Relaxed structures: NbRuFeIn

Biaxial strain was applied to NbRuFeIn in the (001) plane. Positive strain is tensile. The atoms and the rest of the lattice relaxed, so that the only stress is the imposed one.

NbRuFeIn (F-43m), relaxed in BEEF-vdW (VASP):
{"group": "F-43m", "cell": {"a": 6.287}, "sites": [["Fe", "4d", 0.25, 0.25, 0.75], ["In", "4b", 0, 0, 0.5], ["Nb", "4a", 0, 0, 0], ["Ru", "4c", 0.25, 0.25, 0.25]]}

NbRuFeIn (F-43m), relaxed in LAK (VASP):
{"group": "F-43m", "cell": {"a": 6.328}, "sites": [["Fe", "4c", 0.25, 0.25, 0.25], ["In", "4b", 0, 0, 0.5], ["Nb", "4a", 0, 0, 0], ["Ru", "4d", 0.25, 0.25, 0.75]]}

NbRuFeIn (F-43m), relaxed in vdW-DF (SIESTA):
{"group": "F-43m", "cell": {"a": 6.361}, "sites": [["Fe", "4d", 0.25, 0.25, 0.75], ["In", "4b", 0, 0, 0.5], ["Nb", "4a", 0, 0, 0], ["Ru", "4c", 0.25, 0.25, 0.25]]}

NbRuFeIn (F-43m), -1.5% biaxial strain in the (001) plane, relaxed in r2SCAN (our DFT code):
{"group": "I-4m2", "cell": {"a": 4.34, "c": 6.318}, "sites": [["Fe", "2d", 0, 0.5, 0.75], ["In", "2b", 0, 0, 0.5], ["Nb", "2a", 0, 0, 0], ["Ru", "2c", 0, 0.5, 0.25]]}

NbRuFeIn (F-43m), -1.5% biaxial strain in the (001) plane, relaxed in PBEsol (our DFT code):
{"group": "I-4m2", "cell": {"a": 4.315, "c": 6.292}, "sites": [["Fe", "2d", 0, 0.5, 0.75], ["In", "2b", 0, 0, 0.5], ["Nb", "2a", 0, 0, 0], ["Ru", "2c", 0, 0.5, 0.25]]}

NbRuFeIn (F-43m), -1.5% biaxial strain in the (001) plane, relaxed in BEEF-vdW (VASP):
{"group": "I-4m2", "cell": {"a": 4.379, "c": 6.379}, "sites": [["Fe", "2d", 0, 0.5, 0.75], ["In", "2b", 0, 0, 0.5], ["Nb", "2a", 0, 0, 0], ["Ru", "2c", 0, 0.5, 0.25]]}

NbRuFeIn (F-43m), -1.5% biaxial strain in the (001) plane, relaxed in LAK (VASP):
{"group": "I-4m2", "cell": {"a": 4.408, "c": 6.414}, "sites": [["Fe", "2d", 0, 0.5, 0.75], ["In", "2b", 0, 0, 0.5], ["Nb", "2a", 0, 0, 0], ["Ru", "2c", 0, 0.5, 0.25]]}

NbRuFeIn (F-43m), -1.5% biaxial strain in the (001) plane, relaxed in HSE06 (our DFT code):
{"group": "I-4m2", "cell": {"a": 4.33, "c": 6.298}, "sites": [["Fe", "2d", 0, 0.5, 0.75], ["In", "2b", 0, 0, 0.5], ["Nb", "2a", 0, 0, 0], ["Ru", "2c", 0, 0.5, 0.25]]}

NbRuFeIn (F-43m), -1.5% biaxial strain in the (001) plane, relaxed in vdW-DF (SIESTA):
{"group": "I-4m2", "cell": {"a": 4.43, "c": 6.461}, "sites": [["Fe", "2d", 0, 0.5, 0.75], ["In", "2b", 0, 0, 0.5], ["Nb", "2a", 0, 0, 0], ["Ru", "2c", 0, 0.5, 0.25]]}

NbRuFeIn (F-43m), +1.5% biaxial strain in the (001) plane, relaxed in r2SCAN (our DFT code):
{"group": "I-4m2", "cell": {"a": 4.472, "c": 6.156}, "sites": [["Fe", "2c", 0, 0.5, 0.25], ["In", "2b", 0, 0, 0.5], ["Nb", "2a", 0, 0, 0], ["Ru", "2d", 0, 0.5, 0.75]]}

NbRuFeIn (F-43m), +1.5% biaxial strain in the (001) plane, relaxed in PBEsol (our DFT code):
{"group": "I-4m2", "cell": {"a": 4.446, "c": 6.112}, "sites": [["Fe", "2d", 0, 0.5, 0.75], ["In", "2b", 0, 0, 0.5], ["Nb", "2a", 0, 0, 0], ["Ru", "2c", 0, 0.5, 0.25]]}

NbRuFeIn (F-43m), +1.5% biaxial strain in the (001) plane, relaxed in BEEF-vdW (VASP):
{"group": "I-4m2", "cell": {"a": 4.512, "c": 6.208}, "sites": [["Fe", "2c", 0, 0.5, 0.25], ["In", "2b", 0, 0, 0.5], ["Nb", "2a", 0, 0, 0], ["Ru", "2d", 0, 0.5, 0.75]]}

NbRuFeIn (F-43m), +1.5% biaxial strain in the (001) plane, relaxed in LAK (VASP):
{"group": "I-4m2", "cell": {"a": 4.542, "c": 6.252}, "sites": [["Fe", "2d", 0, 0.5, 0.75], ["In", "2b", 0, 0, 0.5], ["Nb", "2a", 0, 0, 0], ["Ru", "2c", 0, 0.5, 0.25]]}

NbRuFeIn (F-43m), +1.5% biaxial strain in the (001) plane, relaxed in HSE06 (our DFT code):
{"group": "I-4m2", "cell": {"a": 4.461, "c": 6.144}, "sites": [["Fe", "2d", 0, 0.5, 0.75], ["In", "2b", 0, 0, 0.5], ["Nb", "2a", 0, 0, 0], ["Ru", "2c", 0, 0.5, 0.25]]}

NbRuFeIn (F-43m), +1.5% biaxial strain in the (001) plane, relaxed in vdW-DF (SIESTA):
{"group": "I-4m2", "cell": {"a": 4.565, "c": 6.279}, "sites": [["Fe", "2d", 0, 0.5, 0.75], ["In", "2b", 0, 0, 0.5], ["Nb", "2a", 0, 0, 0], ["Ru", "2c", 0, 0.5, 0.25]]}

NbRuFeIn (F-43m), +3% biaxial strain in the (001) plane, relaxed in r2SCAN (our DFT code):
{"group": "I-4m2", "cell": {"a": 4.539, "c": 6.089}, "sites": [["Fe", "2d", 0, 0.5, 0.75], ["In", "2b", 0, 0, 0.5], ["Nb", "2a", 0, 0, 0], ["Ru", "2c", 0, 0.5, 0.25]]}

NbRuFeIn (F-43m), +3% biaxial strain in the (001) plane, relaxed in PBEsol (our DFT code):
{"group": "I-4m2", "cell": {"a": 4.512, "c": 6.039}, "sites": [["Fe", "2d", 0, 0.5, 0.75], ["In", "2b", 0, 0, 0.5], ["Nb", "2a", 0, 0, 0], ["Ru", "2c", 0, 0.5, 0.25]]}

NbRuFeIn (F-43m), +3% biaxial strain in the (001) plane, relaxed in BEEF-vdW (VASP):
{"group": "I-4m2", "cell": {"a": 4.579, "c": 6.137}, "sites": [["Fe", "2d", 0, 0.5, 0.75], ["In", "2b", 0, 0, 0.5], ["Nb", "2a", 0, 0, 0], ["Ru", "2c", 0, 0.5, 0.25]]}

NbRuFeIn (F-43m), +3% biaxial strain in the (001) plane, relaxed in LAK (VASP):
{"group": "I-4m2", "cell": {"a": 4.609, "c": 6.192}, "sites": [["Fe", "2d", 0, 0.5, 0.75], ["In", "2b", 0, 0, 0.5], ["Nb", "2a", 0, 0, 0], ["Ru", "2c", 0, 0.5, 0.25]]}

NbRuFeIn (F-43m), +3% biaxial strain in the (001) plane, relaxed in HSE06 (our DFT code):
{"group": "I-4m2", "cell": {"a": 4.527, "c": 6.08}, "sites": [["Fe", "2d", 0, 0.5, 0.75], ["In", "2b", 0, 0, 0.5], ["Nb", "2a", 0, 0, 0], ["Ru", "2c", 0, 0.5, 0.25]]}

NbRuFeIn (F-43m), +3% biaxial strain in the (001) plane, relaxed in vdW-DF (SIESTA):
{"group": "I-4m2", "cell": {"a": 4.633, "c": 6.206}, "sites": [["Fe", "2c", 0, 0.5, 0.25], ["In", "2b", 0, 0, 0.5], ["Nb", "2a", 0, 0, 0], ["Ru", "2d", 0, 0.5, 0.75]]}

NbRuFeIn (F-43m), +3% biaxial strain in the (001) plane, other dimensions held, relaxed in r2SCAN (our DFT code):
{"group": "I-4m2", "cell": {"a": 4.539, "c": 6.231}, "sites": [["Fe", "2d", 0, 0.5, 0.75], ["In", "2b", 0, 0, 0.5], ["Nb", "2a", 0, 0, 0], ["Ru", "2c", 0, 0.5, 0.25]]}

NbRuFeIn (F-43m), +3% biaxial strain in the (001) plane, other dimensions held, relaxed in PBEsol (our DFT code):
{"group": "I-4m2", "cell": {"a": 4.512, "c": 6.195}, "sites": [["Fe", "2d", 0, 0.5, 0.75], ["In", "2b", 0, 0, 0.5], ["Nb", "2a", 0, 0, 0], ["Ru", "2c", 0, 0.5, 0.25]]}

NbRuFeIn (F-43m), +3% biaxial strain in the (001) plane, other dimensions held, relaxed in BEEF-vdW (VASP):
{"group": "I-4m2", "cell": {"a": 4.579, "c": 6.287}, "sites": [["Fe", "2d", 0, 0.5, 0.75], ["In", "2b", 0, 0, 0.5], ["Nb", "2a", 0, 0, 0], ["Ru", "2c", 0, 0.5, 0.25]]}

NbRuFeIn (F-43m), +3% biaxial strain in the (001) plane, other dimensions held, relaxed in LAK (VASP):
{"group": "I-4m2", "cell": {"a": 4.609, "c": 6.328}, "sites": [["Fe", "2d", 0, 0.5, 0.75], ["In", "2b", 0, 0, 0.5], ["Nb", "2a", 0, 0, 0], ["Ru", "2c", 0, 0.5, 0.25]]}

NbRuFeIn (F-43m), +3% biaxial strain in the (001) plane, other dimensions held, relaxed in HSE06 (our DFT code):
{"group": "I-4m2", "cell": {"a": 4.527, "c": 6.216}, "sites": [["Fe", "2d", 0, 0.5, 0.75], ["In", "2b", 0, 0, 0.5], ["Nb", "2a", 0, 0, 0], ["Ru", "2c", 0, 0.5, 0.25]]}

NbRuFeIn (F-43m), +3% biaxial strain in the (001) plane, other dimensions held, relaxed in vdW-DF (SIESTA):
{"group": "I-4m2", "cell": {"a": 4.633, "c": 6.361}, "sites": [["Fe", "2c", 0, 0.5, 0.25], ["In", "2b", 0, 0, 0.5], ["Nb", "2a", 0, 0, 0], ["Ru", "2d", 0, 0.5, 0.75]]}
